Relaxed structures: BaMg2P2

Films of BaMg2P2 with (11-20) faces were cut to different thicknesses. Each has the bulk's composition, and bare surfaces. The in-plane lattice was held at the bulk's, and all atoms relaxed.

The (11-20) surface of BaMg2P2 (P-3m1), 6.6 Å film, relaxed in PBE (VASP):
15
Lattice="7.6194 0 0 0 7.5989 0 0 0 17.3872" pbc="T T F"
Ba 0 3.799 6.411
P 5.454 1.309 6.499
P 2.165 6.29 6.499
Mg 2.951 1.087 6.809
Mg 4.669 6.512 6.809
Ba 0 0 8.694
Mg 4.837 2.499 8.694
P 1.994 2.612 8.694
P 5.626 4.987 8.694
Mg 2.783 5.1 8.694
Mg 2.951 1.087 10.578
Mg 4.669 6.512 10.578
P 5.454 1.309 10.888
P 2.165 6.29 10.888
Ba 0 3.799 10.977

The (11-20) surface of BaMg2P2 (P-3m1), 8.8 Å film, relaxed in PBE (VASP):
20
Lattice="7.6194 0 0 0 7.5989 0 0 0 19.5809" pbc="T T F"
P 5.471 1.294 6.547
Ba 0 3.799 6.473
P 2.149 6.305 6.547
Mg 2.965 1.106 6.791
Mg 4.654 6.493 6.791
Ba 0 0 8.573
Mg 4.786 2.525 8.705
P 2.06 2.581 8.658
P 5.559 5.018 8.658
Mg 2.833 5.074 8.705
P 5.559 1.219 10.923
Mg 2.833 1.275 10.875
Mg 4.786 6.324 10.875
P 2.06 6.38 10.923
Ba 0 3.799 11.007
Mg 4.654 2.694 12.79
Mg 2.965 4.905 12.79
P 2.149 2.506 13.033
P 5.471 5.093 13.033
Ba 0 0 13.107

The (11-20) surface of BaMg2P2 (P-3m1), 11.0 Å film, relaxed in PBE (VASP):
25
Lattice="7.6194 0 0 0 7.5989 0 0 0 21.7745" pbc="T T F"
Ba 0 3.799 6.444
P 5.47 1.299 6.525
P 2.15 6.3 6.525
Mg 2.962 1.096 6.788
Mg 4.658 6.503 6.788
Ba 0 0 8.601
Mg 4.778 2.512 8.692
P 2.054 2.579 8.668
P 5.566 5.02 8.668
Mg 2.842 5.087 8.692
Mg 2.86 1.246 10.887
P 5.485 1.275 10.887
Ba 0 3.799 10.887
P 2.135 6.324 10.887
Mg 4.759 6.353 10.887
Mg 4.778 2.512 13.082
P 2.054 2.579 13.107
P 5.566 5.02 13.107
Mg 2.842 5.087 13.082
Ba 0 0 13.173
Mg 2.962 1.096 14.987
Mg 4.658 6.503 14.987
P 5.47 1.299 15.25
P 2.15 6.3 15.25
Ba 0 3.799 15.331

The (11-20) surface of BaMg2P2 (P-3m1), 13.2 Å film, relaxed in PBE (VASP):
30
Lattice="7.6194 0 0 0 7.5989 0 0 0 23.9681" pbc="T T F"
P 5.469 1.297 6.54
Ba 0 3.799 6.455
P 2.15 6.302 6.54
Mg 2.963 1.101 6.792
Mg 4.657 6.498 6.792
Ba 0 0 8.587
Mg 4.779 2.52 8.703
P 2.051 2.58 8.663
P 5.569 5.019 8.663
Mg 2.84 5.079 8.703
Mg 2.868 1.262 10.881
P 5.497 1.269 10.908
Ba 0 3.799 10.927
P 2.122 6.33 10.908
Mg 4.751 6.337 10.881
Ba 0 0 13.041
P 2.122 2.531 13.06
Mg 4.751 2.538 13.087
Mg 2.868 5.061 13.087
P 5.497 5.068 13.06
P 5.569 1.22 15.305
Mg 2.84 1.279 15.266
Mg 4.779 6.32 15.266
P 2.051 6.379 15.305
Ba 0 3.799 15.381
Mg 4.657 2.699 17.176
Mg 2.963 4.9 17.176
P 2.15 2.502 17.428
P 5.469 5.096 17.428
Ba 0 0 17.513
